Relaxed structures: Ag6InSn

One point defect at a time was put into Ag6InSn: Sn-on-Ag antisite (site 1 of 2); Sn interstitial. The perfect cell has 24 atoms. Its lattice was held, and the atoms relaxed.

Ag6InSn (P-6m2), relaxed in r2SCAN+D3(BJ)-ATM+SOC:
{"group": "P-6m2", "cell": {"a": 5.938, "c": 4.792}, "sites": [["Ag", "3j", 0.5033, 0.0067, 0], ["Ag", "3k", 0.3373, 0.1687, 0.5], ["In", "1a", 0, 0, 0], ["Sn", "1d", "1/3", "2/3", 0.5]]}

A neutral Sn-on-Ag antisite (site 1 of 2) in Ag6InSn (P-6m2), 24-atom cell, relaxed in r2SCAN:
24
Lattice="5.9711 0 4.8159 -2.9855 5.1711 4.8159 -2.9855 -5.1711 4.8159" pbc="T T T"
Ag 1.501 0.855 2.43
Sn -1.379 -2.651 4.816
Ag -2.977 0.028 4.816
In 0.033 0.102 4.837
Ag 2.972 0.081 4.786
Ag -1.569 2.557 4.846
Sn 2.947 -1.672 7.146
Ag 1.497 -4.288 7.213
Ag -1.509 0.847 7.235
Ag 1.508 0.883 7.232
Ag 4.46 0.872 7.224
Ag -2.975 3.444 7.202
Sn 0 3.448 7.224
Ag 2.975 3.423 7.215
Sn -3.05 -1.717 7.302
Ag 0.011 -1.73 7.262
Ag -1.442 -2.57 9.64
Ag 1.473 -2.606 9.632
In 0.007 -0.004 9.632
Ag 1.504 2.534 9.624
Ag -1.469 2.574 9.598
In 2.913 5.092 9.611
Ag -2.963 -0.015 9.666
Ag 1.504 0.855 12.002

A neutral Sn-on-Ag antisite (site 1 of 2) in Ag6InSn (P-6m2), 24-atom cell, relaxed in PBEsol:
24
Lattice="5.8931 0 4.7726 -2.9465 5.1036 4.7726 -2.9465 -5.1036 4.7726" pbc="T T T"
Ag 1.483 0.848 2.399
Ag 2.938 0.078 4.739
Sn -1.365 -2.614 4.773
Ag -2.937 0.013 4.776
In 0.038 0.106 4.79
Ag -1.546 2.52 4.806
Ag 1.477 -4.228 7.147
Sn 2.906 -1.647 7.066
Ag -2.939 3.395 7.147
Ag 2.937 3.379 7.148
Ag 0.004 -1.707 7.188
Ag -1.493 0.835 7.17
Ag 1.489 0.87 7.17
Ag 4.403 0.86 7.159
Sn 0.003 3.401 7.159
Sn -3.014 -1.693 7.252
Ag 1.467 -2.567 9.542
In 0.006 -0.004 9.545
Ag -1.452 2.545 9.51
Ag 1.486 2.499 9.538
In 2.874 5.018 9.528
Ag -1.421 -2.536 9.552
Ag -2.93 -0.015 9.58
Ag 1.48 0.85 11.902

A neutral Sn-on-Ag antisite (site 1 of 2) in Ag6InSn (P-6m2), 24-atom cell, relaxed in r2SCAN+D3(BJ)-ATM+SOC:
24
Lattice="5.9378 0 4.792 -2.9689 5.1423 4.792 -2.9689 -5.1423 4.792" pbc="T T T"
Ag 1.491 0.85 2.417
Sn -1.376 -2.634 4.792
Ag -2.962 0.024 4.792
In 0.032 0.098 4.812
Ag 2.957 0.077 4.762
Ag -1.557 2.543 4.822
Sn 2.931 -1.664 7.11
Ag 1.49 -4.265 7.177
Ag 0.009 -1.722 7.224
Ag -1.5 0.842 7.199
Ag 1.498 0.877 7.197
Ag 4.436 0.867 7.188
Ag -2.959 3.426 7.167
Sn 0.001 3.428 7.188
Ag 2.959 3.406 7.179
Sn -3.032 -1.706 7.265
Ag -1.437 -2.557 9.592
Ag 1.467 -2.589 9.584
Ag -2.948 -0.014 9.618
In 0.007 -0.004 9.584
Ag 1.496 2.523 9.576
Ag -1.462 2.56 9.55
In 2.9 5.066 9.563
Ag 1.496 0.853 11.944

A neutral Sn interstitial in Ag6InSn (P-6m2), 24-atom cell, relaxed in r2SCAN:
25
Lattice="5.9711 0 4.8159 -2.9855 5.1711 4.8159 -2.9855 -5.1711 4.8159" pbc="T T T"
Sn 1.761 0.597 2.815
Ag -1.455 0.399 2.938
Ag -1.213 -2.155 4.421
Ag 1.581 -2.446 4.76
Ag -1.382 2.383 4.882
Ag -2.95 -0.031 5.176
In 0.206 0.106 5.216
Ag 3.338 0.331 5.18
Ag -2.982 -3.608 5.808
Ag -0.31 -1.909 7.02
Ag 3.201 2.711 6.985
Ag -2.761 3.46 6.956
Sn 3.015 -1.804 7.063
Sn 0.3 3.22 7.233
Ag 1.501 -4.195 7.343
Ag -4.407 1.022 7.298
Ag -1.469 0.894 7.441
Sn -3.125 -1.483 7.548
Ag 1.504 0.489 7.637
In 3.069 4.619 9.042
Ag 1.298 -2.129 9.229
Ag -1.476 -2.489 9.587
Ag 1.575 2.42 9.657
Ag -3.109 0.406 9.807
In -0.171 0.062 9.924

A neutral Sn interstitial in Ag6InSn (P-6m2), 24-atom cell, relaxed in PBEsol:
25
Lattice="5.8931 0 4.7726 -2.9465 5.1036 4.7726 -2.9465 -5.1036 4.7726" pbc="T T T"
Sn 1.724 0.597 2.791
Ag -1.435 0.395 2.913
Ag -1.199 -2.133 4.376
Ag 1.564 -2.402 4.707
Ag -1.368 2.358 4.836
Ag -2.912 -0.045 5.132
Ag 3.296 0.314 5.122
In 0.198 0.107 5.182
Ag -2.947 -3.546 5.764
Ag 3.179 2.698 6.922
Ag -2.722 3.423 6.896
Ag -0.305 -1.884 6.953
Sn 2.97 -1.782 6.992
Ag -4.356 0.998 7.234
Sn 0.311 3.186 7.167
Ag 1.477 -4.147 7.264
Ag -1.453 0.889 7.374
Sn -3.065 -1.462 7.493
Ag 1.496 0.496 7.565
In 3.016 4.566 8.974
Ag 1.28 -2.11 9.131
Ag -1.451 -2.476 9.509
Ag 1.552 2.382 9.58
Ag -3.082 0.382 9.728
In -0.171 0.056 9.823

A neutral Sn interstitial in Ag6InSn (P-6m2), 24-atom cell, relaxed in r2SCAN+D3(BJ)-ATM+SOC:
25
Lattice="5.9378 0 4.792 -2.9689 5.1423 4.792 -2.9689 -5.1423 4.792" pbc="T T T"
Sn 1.751 0.603 2.804
Ag -1.446 0.405 2.922
Ag -1.2 -2.15 4.402
Ag 1.576 -2.434 4.742
Ag -1.377 2.373 4.861
Ag -2.933 -0.037 5.146
In 0.205 0.106 5.186
Ag 3.319 0.321 5.15
Ag -2.961 -3.592 5.776
Ag -2.746 3.451 6.923
Ag -0.307 -1.889 6.989
Sn 3.002 -1.792 7.033
Ag 3.179 2.705 6.95
Sn 0.295 3.208 7.201
Ag 1.496 -4.171 7.299
Ag -4.38 1.014 7.26
Ag -1.462 0.889 7.404
Sn -3.109 -1.48 7.505
Ag 1.494 0.49 7.595
In 3.049 4.594 8.992
Ag 1.291 -2.125 9.183
Ag -1.474 -2.473 9.545
Ag 1.564 2.408 9.611
Ag -3.096 0.384 9.763
In -0.167 0.059 9.871
